Relaxed structures: CaPd6In6

One point defect at a time was put into CaPd6In6: In-on-Pd antisite (site 1 of 2); In vacancy (14-fold site); Ca-on-In antisite (6-fold site). The perfect cell has 26 atoms. Its lattice was held, and the atoms relaxed.

A neutral In-on-Pd antisite (site 1 of 2) in CaPd6In6 (C2/m), 26-atom cell, relaxed in r2SCAN:
26
Lattice="-2.805 4.5471 -4.8715 2.805 -4.5471 -4.8715 -5.6099 -9.0942 0" pbc="T T T"
In -2.827 -4.541 -8.189
Pd -1.395 -6.754 -7.31
Pd -1.424 -2.321 -7.275
Pd -4.206 -6.726 -7.173
Pd -1.396 2.223 -7.179
In -5.655 -4.404 -6.721
In 0.032 -4.546 -6.608
In 0.027 -0.137 -6.454
In -2.803 -10.588 -4.871
In -2.628 -7.661 -4.871
In -5.617 -6.692 -4.871
Pd 0.02 -6.701 -4.871
Ca -2.804 -4.553 -4.871
Pd 0.1 -2.409 -4.871
Pd -5.687 -2.35 -4.871
In -2.803 -1.494 -4.871
In -2.987 1.395 -4.871
Ca -2.814 4.524 -4.871
In 0.027 -0.137 -3.289
In 0.032 -4.546 -3.135
In -5.655 -4.404 -3.022
Pd -4.206 -6.726 -2.57
Pd -1.396 2.223 -2.564
Pd -1.424 -2.321 -2.468
Pd -1.395 -6.754 -2.433
In -2.827 -4.541 -1.554

A neutral In-on-Pd antisite (site 1 of 2) in CaPd6In6 (C2/m), 26-atom cell, relaxed in PBEsol:
26
Lattice="-2.7781 4.5324 -4.8231 2.7781 -4.5324 -4.8231 -5.5558 -9.0645 0" pbc="T T T"
In -2.795 -4.526 -8.107
Pd -1.38 -6.734 -7.232
Pd -1.405 -2.306 -7.218
Pd -4.165 -6.709 -7.117
Pd -1.381 2.219 -7.127
In -5.596 -4.395 -6.649
In 0.027 -4.528 -6.537
In 0.023 -0.124 -6.393
In -2.779 -10.57 -4.823
In -2.616 -7.639 -4.823
In -5.564 -6.662 -4.823
Pd 0.016 -6.681 -4.823
Ca -2.775 -4.544 -4.823
Pd 0.068 -2.391 -4.823
Pd -5.611 -2.343 -4.823
In -2.772 -1.502 -4.823
In -2.942 1.391 -4.823
Ca -2.792 4.502 -4.823
In 0.023 -0.124 -3.254
In 0.027 -4.528 -3.109
In -5.596 -4.395 -2.997
Pd -4.165 -6.709 -2.529
Pd -1.381 2.219 -2.52
Pd -1.38 -6.734 -2.414
Pd -1.405 -2.306 -2.429
In -2.795 -4.526 -1.539

A neutral In vacancy (14-fold site) in CaPd6In6 (C2/m), 26-atom cell, relaxed in r2SCAN:
25
Lattice="-2.805 4.5471 -4.8715 2.805 -4.5471 -4.8715 -5.6099 -9.0942 0" pbc="T T T"
Ca 0 0 -9.265
In -2.805 -4.547 -8.239
Pd -1.402 -6.763 -7.308
Pd -4.236 -6.745 -7.311
Pd -4.208 -2.331 -7.308
Pd -1.374 -2.349 -7.311
In 0.079 -4.571 -6.583
In -5.689 -4.524 -6.583
In -2.886 -10.604 -4.982
In -2.724 1.51 -4.982
In -2.908 -7.633 -4.939
Pd 0.046 -6.72 -4.866
Pd -5.64 -6.621 -4.881
Ca -2.805 -4.547 -4.87
Pd 0.03 -2.474 -4.881
Pd -5.656 -2.374 -4.866
In -2.701 -1.461 -4.939
In 0 0 -3.482
In 0.003 -4.585 -3
In -5.613 -4.509 -3
Pd -4.199 -11.332 -2.481
Pd -4.199 -6.822 -2.503
Pd -1.411 -2.272 -2.503
Pd -1.411 2.238 -2.481
In -2.805 -4.547 -1.544

A neutral In vacancy (14-fold site) in CaPd6In6 (C2/m), 26-atom cell, relaxed in PBEsol:
25
Lattice="-2.7781 4.5324 -4.8231 2.7781 -4.5324 -4.8231 -5.5558 -9.0645 0" pbc="T T T"
Ca 0 0 -9.408
In -2.778 -4.532 -8.134
Pd -1.39 -6.78 -7.24
Pd -4.196 -6.731 -7.233
Pd -4.166 -2.285 -7.24
Pd -1.359 -2.334 -7.233
In 0.046 -4.566 -6.531
In -5.601 -4.498 -6.531
In -2.848 -10.553 -4.887
In -2.857 -7.588 -4.871
In -2.699 -1.476 -4.871
In -2.708 1.488 -4.887
Pd 0.037 -6.697 -4.815
Pd -5.582 -6.603 -4.828
Ca -2.778 -4.532 -4.783
Pd 0.026 -2.462 -4.828
Pd -5.593 -2.367 -4.815
In 0 0 -3.483
In 0.064 -4.558 -2.98
In -5.619 -4.507 -2.98
Pd -4.17 -6.789 -2.452
Pd -1.386 -2.275 -2.452
Pd -4.164 -11.277 -2.432
Pd -1.392 2.213 -2.432
In -2.778 -4.532 -1.517

A neutral Ca-on-In antisite (6-fold site) in CaPd6In6 (C2/m), 26-atom cell, relaxed in r2SCAN:
26
Lattice="-2.805 4.5471 -4.8715 2.805 -4.5471 -4.8715 -5.6099 -9.0942 0" pbc="T T T"
In -2.832 -4.518 -8.225
Pd -1.4 -6.754 -7.28
Pd -4.217 -6.747 -7.297
Pd -1.421 -2.304 -7.298
In 0 -4.547 -6.637
In -5.61 -4.547 -6.455
In -0.043 -0.042 -6.451
In -2.78 -10.567 -4.871
In -2.83 -7.621 -4.871
Pd -5.625 -6.817 -4.877
Pd 0.021 -6.693 -4.869
Ca -2.673 -4.555 -4.938
Ca 2.673 -4.54 -4.938
Pd -0.021 -2.401 -4.869
Pd -5.595 -2.278 -4.877
In -2.833 -1.485 -4.869
In -2.777 1.485 -4.869
In -5.583 -9.123 -3.353
Ca -5.61 -4.547 -3.066
In 0 -4.547 -3.097
Pd -4.179 -11.35 -2.47
Pd -1.431 -6.838 -2.47
Pd -4.198 -6.894 -2.426
Pd -1.384 -2.243 -2.427
Pd -1.405 2.207 -2.409
In -2.761 -4.505 -1.579

A neutral Ca-on-In antisite (6-fold site) in CaPd6In6 (C2/m), 26-atom cell, relaxed in PBEsol:
26
Lattice="-2.7781 4.5324 -4.8231 2.7781 -4.5324 -4.8231 -5.5558 -9.0645 0" pbc="T T T"
In -2.804 -4.506 -8.139
Pd -4.178 -6.734 -7.226
Pd -1.39 -6.733 -7.211
Pd -1.402 -2.292 -7.229
In 0 -4.532 -6.557
In -5.556 -4.532 -6.404
In -0.034 -0.036 -6.39
Ca -2.664 -4.541 -4.887
Ca 2.665 -4.524 -4.887
In -2.76 -10.539 -4.822
In -2.795 -7.59 -4.822
Pd -5.567 -6.79 -4.826
Pd 0.015 -6.68 -4.821
Pd -0.015 -2.385 -4.821
Pd -5.545 -2.274 -4.826
In -2.798 -1.488 -4.82
In -2.758 1.488 -4.82
In -5.53 -9.091 -3.316
In 0 -4.532 -3.078
Ca -5.556 -4.532 -3.043
Pd -4.147 -11.317 -2.434
Pd -4.156 -6.863 -2.403
Pd -1.409 -6.812 -2.434
Pd -1.376 -2.24 -2.406
Pd -1.388 2.201 -2.387
In -2.744 -4.496 -1.566
